Pd4AgAu2 (C2/m)

Pd4AgAu2 was derived from Pd4Au3 (Immm) by replacing 33.3% of the Au by Ag in an ordered pattern, then rearranging the Au and Ag atoms into a pattern of space group C2/m.

Method
The geometry is from r2SCAN (VASP, 450 eV cutoff) under symmetry constraints. Values from PBEsol (VASP) and the machine-learned potential PET-OMat-S follow a separate relaxation.

Computing times, on virtual CPUs of a shared Intel Xeon server
Method | k-points | One run
r2SCAN (VASP) | 6×6×6 | not given
r2SCAN (GPAW) | 6×6×6 | 23 min on 8 CPUs
PBEsol (VASP) | 6×6×6 | not given
SCAN+rVV10 (VASP) | 6×6×6 | not given
PET-OMat-S | n/a | under 1 s on 1 CPU
One run is the wall time to compute the 14-atom cell from scratch, at fixed geometry with those k-points, plus any analysis of its bands, orbitals and charges, which differs between methods.

The density of states is a broadened average over interpolated bands, and can be 20% or more from the value at the Fermi level itself. The k-mesh alone can make changes of about 3% in the density of states, so its trend here is hardly resolved.

Structure
Monoclinic, C2/m (No. 12), with a = 4.896 Å, b = 19.888 Å, c = 4.893 Å, β = 109.9°
Pd 4h (0, 0.2844, 1/2), 4g (0, 0.2147, 0), 4h (0, 0.4279, 1/2), 4g (0, 0.0717, 0)
Au 2b (0, 1/2, 0), 2c (0, 0, 1/2), 4h (0, 0.1444, 1/2)
Ag 4g (0, 0.3558, 0)

Stability
At 0 K, PET-OMat-S finds no imaginary vibration in a supercell of 56 atoms.

Properties
Method | Formation energy (eV/atom) | Volume per atom (Å³) | Bulk modulus (GPa) | Density of states within 0.4 eV of E_F (states/eV per atom)
r2SCAN | −0.083 | 16.00 | n/a | 0.98
PBEsol | −0.061 | 15.48 | n/a | 1.07
PET-OMat-S | −0.082 | 16.34 | 143 | n/a

It has no band gap in r2SCAN, and the states at the Fermi level are mainly Pd d.